Relaxed structures: Mo2SSe3

In Mo2SSe3, one Se atom in 12 (site 2 of 3) was replaced by As, Br or Sb. All runs used one cell of 24 atoms, in which the atoms and the lattice relaxed.

As substituting for Se (site 2 of 3) in Mo2SSe3 (P3m1), 1 in 12, relaxed in rev-vdW-DF2 (VASP):
{"group": "P3m1", "cell": {"a": 6.562, "c": 12.621}, "sites": [["As", "1a", 0, 0, 0.6219], ["Mo", "1a", 0, 0, 0.2469], ["Mo", "1c", "2/3", "1/3", 0.7575], ["Mo", "3d", 0.0002, 0.5001, 0.247], ["Mo", "3d", 0.1663, 0.3326, 0.759], ["S", "1a", 0, 0, 0.877], ["S", "3d", 0.5014, 0.0029, 0.8766], ["Se", "1c", "2/3", "1/3", 0.1139], ["Se", "1c", "2/3", "1/3", 0.3802], ["Se", "3d", 0.0007, 0.5004, 0.624], ["Se", "3d", 0.1663, 0.3326, 0.3805], ["Se", "3d", 0.1667, 0.3335, 0.1137]]}

Br substituting for Se (site 2 of 3) in Mo2SSe3 (P3m1), 1 in 12, relaxed in rev-vdW-DF2 (VASP):
{"group": "P3m1", "cell": {"a": 6.539, "c": 12.843}, "sites": [["Br", "1a", 0, 0, 0.6151], ["Mo", "1a", 0, 0, 0.2479], ["Mo", "1c", "2/3", "1/3", 0.7584], ["Mo", "3d", 0.1687, 0.3374, 0.7581], ["Mo", "3d", 0.5001, 0.0002, 0.2477], ["S", "1a", 0, 0, 0.8742], ["S", "3d", 0.0032, 0.5016, 0.8769], ["Se", "1c", "2/3", "1/3", 0.116], ["Se", "1c", "2/3", "1/3", 0.3793], ["Se", "3d", 0.1666, 0.3331, 0.1161], ["Se", "3d", 0.1669, 0.3338, 0.3792], ["Se", "3d", 0.5007, 0.0014, 0.625]]}

Sb substituting for Se (site 2 of 3) in Mo2SSe3 (P3m1), 1 in 12, relaxed in rev-vdW-DF2 (VASP):
{"group": "P3m1", "cell": {"a": 6.58, "c": 12.768}, "sites": [["Mo", "1a", 0, 0, 0.2442], ["Mo", "1c", "2/3", "1/3", 0.7625], ["Mo", "3d", 0.1681, 0.3363, 0.7647], ["Mo", "3d", 0.5002, 0.0003, 0.2434], ["S", "1a", 0, 0, 0.8776], ["S", "3d", 0.5016, 0.0033, 0.8802], ["Sb", "1a", 0, 0, 0.6086], ["Se", "1c", "2/3", "1/3", 0.1122], ["Se", "1c", "2/3", "1/3", 0.3757], ["Se", "3d", 0.0005, 0.5003, 0.6301], ["Se", "3d", 0.1664, 0.3328, 0.1124], ["Se", "3d", 0.1672, 0.3345, 0.3754]]}
